Relaxed structures: Ag7Cu

One point defect at a time was put into Ag7Cu: Cu vacancy; Ag vacancy (next to 12 Ag). The perfect cell has 32 atoms. Its lattice was held, and the atoms relaxed.

Ag7Cu (Cmmm), relaxed in r2SCAN+D3(BJ)-ATM:
{"group": "Cmmm", "cell": {"a": 7.8, "b": 11.635, "c": 2.887}, "sites": [["Ag", "2b", 0, 0.5, 0], ["Ag", "4i", 0, 0.2565, 0], ["Ag", "8q", 0.235, 0.1211, 0.5], ["Cu", "2a", 0, 0, 0]]}

A neutral Cu vacancy in Ag7Cu (Cmmm), 32-atom cell, relaxed in r2SCAN:
{"group": "Immm", "cell": {"a": 7.843, "b": 11.594, "c": 11.676}, "sites": [["Ag", "2b", 0, 0.5, 0.5], ["Ag", "2c", 0, 0, 0.5], ["Ag", "4h", 0, 0.2523, 0.5], ["Ag", "4i", 0, 0, 0.2578], ["Ag", "4j", 0, 0.5, 0.2587], ["Ag", "8l", 0, 0.2504, 0.2563], ["Ag", "16o", 0.23, 0.1243, 0.1195], ["Ag", "16o", 0.2363, 0.3751, 0.1219], ["Cu", "2d", 0, 0.5, 0], ["Cu", "4g", 0, 0.2585, 0]]}

A neutral Cu vacancy in Ag7Cu (Cmmm), 32-atom cell, relaxed in PBEsol:
{"group": "Immm", "cell": {"a": 7.769, "b": 11.462, "c": 11.524}, "sites": [["Ag", "2b", 0, 0.5, 0.5], ["Ag", "2c", 0, 0, 0.5], ["Ag", "4h", 0, 0.2521, 0.5], ["Ag", "4i", 0, 0, 0.2572], ["Ag", "4j", 0, 0.5, 0.2578], ["Ag", "8l", 0, 0.2505, 0.2557], ["Ag", "16o", 0.2315, 0.1242, 0.1199], ["Ag", "16o", 0.2374, 0.375, 0.1222], ["Cu", "2d", 0, 0.5, 0], ["Cu", "4g", 0, 0.2576, 0]]}

A neutral Cu vacancy in Ag7Cu (Cmmm), 32-atom cell, relaxed in r2SCAN+D3(BJ)-ATM:
{"group": "Immm", "cell": {"a": 7.8, "b": 11.547, "c": 11.635}, "sites": [["Ag", "2b", 0, 0.5, 0.5], ["Ag", "2c", 0, 0, 0.5], ["Ag", "4h", 0, 0.2524, 0.5], ["Ag", "4i", 0, 0, 0.2582], ["Ag", "4j", 0, 0.5, 0.2589], ["Ag", "8l", 0, 0.2506, 0.2567], ["Ag", "16o", 0.2292, 0.1241, 0.1194], ["Ag", "16o", 0.2361, 0.3751, 0.1219], ["Cu", "2d", 0, 0.5, 0], ["Cu", "4g", 0, 0.2582, 0]]}

A neutral Ag vacancy (next to 12 Ag) in Ag7Cu (Cmmm), 32-atom cell, relaxed in r2SCAN:
{"group": "Immm", "cell": {"a": 7.843, "b": 11.594, "c": 11.676}, "sites": [["Ag", "2c", 0, 0, 0.5], ["Ag", "4h", 0, 0.2525, 0.5], ["Ag", "4i", 0, 0, 0.2547], ["Ag", "4j", 0, 0.5, 0.262], ["Ag", "8l", 0, 0.2496, 0.2566], ["Ag", "16o", 0.2338, 0.3749, 0.1214], ["Ag", "16o", 0.2386, 0.1236, 0.1197], ["Cu", "2a", 0, 0, 0], ["Cu", "2d", 0, 0.5, 0], ["Cu", "4g", 0, 0.2466, 0]]}

A neutral Ag vacancy (next to 12 Ag) in Ag7Cu (Cmmm), 32-atom cell, relaxed in PBEsol:
{"group": "Immm", "cell": {"a": 7.769, "b": 11.462, "c": 11.524}, "sites": [["Ag", "2c", 0, 0, 0.5], ["Ag", "4h", 0, 0.2521, 0.5], ["Ag", "4i", 0, 0, 0.2538], ["Ag", "4j", 0, 0.5, 0.2606], ["Ag", "8l", 0, 0.2494, 0.2557], ["Ag", "16o", 0.2353, 0.3749, 0.1217], ["Ag", "16o", 0.2402, 0.1236, 0.12], ["Cu", "2a", 0, 0, 0], ["Cu", "2d", 0, 0.5, 0], ["Cu", "4g", 0, 0.2468, 0]]}

A neutral Ag vacancy (next to 12 Ag) in Ag7Cu (Cmmm), 32-atom cell, relaxed in r2SCAN+D3(BJ)-ATM:
{"group": "Immm", "cell": {"a": 7.8, "b": 11.547, "c": 11.635}, "sites": [["Ag", "2c", 0, 0, 0.5], ["Ag", "4h", 0, 0.2525, 0.5], ["Ag", "4i", 0, 0, 0.2547], ["Ag", "4j", 0, 0.5, 0.2621], ["Ag", "8l", 0, 0.2494, 0.2565], ["Ag", "16o", 0.2338, 0.3749, 0.1214], ["Ag", "16o", 0.2391, 0.1235, 0.1196], ["Cu", "2a", 0, 0, 0], ["Cu", "2d", 0, 0.5, 0], ["Cu", "4g", 0, 0.2466, 0]]}
